Crystal record: Mg3Sc6HfTi2 (Cmmm)

This crystal was modelled from MgSc2Zr (P4/mmm) by replacing Zr by Hf, then replacing 66.7% of the Hf by Ti in an ordered pattern.

We optimised the atoms and lattice with plane-wave r2SCAN, keeping the symmetry. For comparison we relaxed it with the hybrid HSE06, PBEsol and the hybrid HISS+SOC.

Computing times, on virtual CPUs of a shared AMD EPYC server
Method | k-points | One run
r2SCAN | 7×7×4 | 2 min on 1 CPU
PBEsol | 7×7×4 | 70 s on 1 CPU
HSE06 | 7×7×4 | 71 s on 12 CPUs
HISS+SOC | 7×7×4 | 9.5 min on 16 CPUs
One run is the wall time to compute the 12-atom cell from scratch, at fixed geometry with those k-points, plus any analysis of its bands, orbitals and charges, which differs between methods.

HSE06 tends to make a metal's bands too wide and its moments too large, so a GGA is often nearer to measurement. HISS+SOC tends to make a metal's bands too wide and its moments too large, so a GGA is often nearer to measurement. HISS is a doubly range-separated hybrid on PBE, with exact exchange only at middle range. The density of states is a broadened average over interpolated bands, and can be 20% or more from the value at the Fermi level itself.

The crystal is orthorhombic (Cmmm). Its primitive cell in POSCAR format:
Mg3Sc6HfTi2
1.0
3.2083 -3.2083 0
-3.223 -6.4314 0
0 0 -8.7299
Mg Sc Ti Hf
3 6 2 1
Direct
0.1662 0.6676 0
0.5005 0.9991 0
0.8333 0.3333 0
0.0016 0.9968 0.7345
0.3333 0.3333 0.7388
0.665 0.6699 0.7345
0.0016 0.9968 0.2655
0.3333 0.3333 0.2612
0.665 0.6699 0.2655
0.1668 0.6664 0.5
0.4999 0.0003 0.5
0.8333 0.3333 0.5

Formation energy (eV/atom): r2SCAN gives −0.004, HSE06 gives −0.002, PBEsol gives −0.002
Volume per atom (Å³): r2SCAN gives 22.53, HSE06 gives 22.66, PBEsol gives 21.74, HISS+SOC gives 22.76
Bulk modulus (GPa): PBEsol gives 61
Density of states within 0.4 eV of E_F (states/eV per atom): r2SCAN gives 1.01, HSE06 gives 0.69, PBEsol gives 1.13, HISS+SOC gives 0.64
Shear modulus (GPa): PBEsol gives 34
Debye temperature from elasticity (K): PBEsol gives 348

It has no band gap in r2SCAN, and the states at the Fermi level are mainly Sc d and Ti d. It has none in HSE06 or HISS+SOC either.

At 0 K, r2SCAN finds no imaginary vibration at the zone centre. Its r2SCAN energy of mixing from MgSc2Hf and MgSc2Ti in the P4/mmm structure is +6 meV/atom.